Relaxed structures: Ca2GeS4

In Ca2GeS4, one Ge atom in 4 was replaced by Si or Ga. All runs used one cell of 28 atoms, in which the atoms and the lattice relaxed.

Si substituting for Ge in Ca2GeS4 (Ama2), 1 in 4, relaxed in r2SCAN:
28
Lattice="0 0.0136 6.8661 9.5258 0 0 0 9.9017 0.0195" pbc="T T T"
Ca 4.768 0.003 0.033
Ca 9.521 0.003 0.033
S 5.35 7.207 1.037
S 8.938 7.207 1.037
S 0.591 2.696 1.079
S 4.172 2.696 1.079
S 7.144 0.671 1.657
S 2.381 9.183 1.736
S 7.144 4.227 2.133
S 2.381 5.753 2.157
Ca 2.381 1.846 3.121
Ca 7.144 8.018 3.099
Ge 7.144 2.266 3.206
Si 2.381 7.626 3.203
Ca 0.013 4.959 3.435
Ca 4.75 4.959 3.435
S 0.649 7.655 4.433
S 4.114 7.655 4.433
S 5.35 2.27 4.496
S 8.939 2.27 4.496
S 2.381 4.289 5.097
S 7.144 5.643 5.061
S 2.381 0.731 5.597
S 7.144 9.196 5.558
Ca 7.144 3.097 6.534
Ca 2.381 6.855 6.527
Ge 2.381 2.703 6.649
Ge 7.144 7.229 6.613

Si substituting for Ge in Ca2GeS4 (Ama2), 1 in 4, relaxed in PBEsol:
28
Lattice="0 0.0126 6.7867 9.4216 0 0 0 9.748 0.0182" pbc="T T T"
Ca 4.713 0.001 0.027
Ca 9.42 0.001 0.027
S 5.261 7.075 1.046
S 8.871 7.075 1.046
S 0.554 2.672 1.084
S 4.156 2.672 1.084
S 7.066 0.636 1.6
S 2.355 9.065 1.684
S 7.066 4.182 2.102
S 2.355 5.645 2.128
Ca 2.355 1.845 3.087
Ca 7.066 7.874 3.064
Ge 7.066 2.212 3.174
Si 2.355 7.524 3.171
Ca 0.011 4.882 3.391
Ca 4.7 4.882 3.391
S 0.615 7.558 4.4
S 4.096 7.558 4.4
S 5.261 2.215 4.463
S 8.872 2.215 4.463
S 2.355 4.247 5
S 7.066 5.529 4.966
S 2.355 0.697 5.521
S 7.066 9.074 5.488
Ca 7.066 3.023 6.462
Ca 2.355 6.77 6.454
Ge 7.066 7.098 6.543
Ge 2.355 2.676 6.575

Ga substituting for Ge in Ca2GeS4 (Ama2), 1 in 4, relaxed in r2SCAN:
28
Lattice="0 -0.0327 6.9134 9.4846 0 0 0 9.8819 -0.0474" pbc="T T T"
S 0.575 2.674 0.987
S 4.168 2.674 0.987
S 5.332 7.177 1.077
S 8.895 7.177 1.077
S 7.113 0.655 1.643
S 2.371 9.224 1.574
S 7.113 4.215 2.103
S 2.371 5.625 2.094
Ca 2.371 1.869 3.04
Ca 7.113 8.021 3.127
Ge 7.113 2.253 3.176
Ga 2.371 7.651 3.199
Ca 0.01 4.98 3.464
Ca 4.733 4.98 3.464
S 5.32 2.241 4.463
S 8.907 2.241 4.463
S 0.551 7.625 4.551
S 4.191 7.625 4.551
S 2.371 4.271 5.082
S 7.113 5.552 5.132
S 2.371 0.726 5.506
S 7.113 9.109 5.605
Ge 2.371 2.668 6.611
Ca 7.113 2.983 6.556
Ca 2.371 6.778 6.569
Ge 7.113 7.138 6.679
Ca 0.062 9.784 6.862
Ca 4.681 9.784 6.862

Ga substituting for Ge in Ca2GeS4 (Ama2), 1 in 4, relaxed in PBEsol:
28
Lattice="0 -0.0307 6.8398 9.3654 0 0 0 9.7168 -0.0447" pbc="T T T"
S 0.535 2.655 1.002
S 4.148 2.655 1.002
S 5.232 7.037 1.084
S 8.816 7.037 1.084
S 2.341 9.096 1.537
S 7.024 0.613 1.589
S 7.024 4.162 2.073
S 2.341 5.515 2.058
Ca 2.341 1.868 3.013
Ca 7.024 7.855 3.097
Ge 7.024 2.194 3.15
Ga 2.341 7.537 3.172
Ca 0.01 4.896 3.422
Ca 4.672 4.896 3.422
S 5.222 2.181 4.44
S 8.826 2.181 4.44
S 0.514 7.515 4.519
S 4.168 7.515 4.519
S 2.341 4.226 4.991
S 7.024 5.436 5.037
S 2.341 0.696 5.443
S 7.024 8.98 5.535
Ca 7.024 2.912 6.487
Ca 2.341 6.695 6.493
Ge 2.341 2.644 6.551
Ge 7.024 7.003 6.613
Ca 0.056 9.63 6.794
Ca 4.627 9.63 6.794
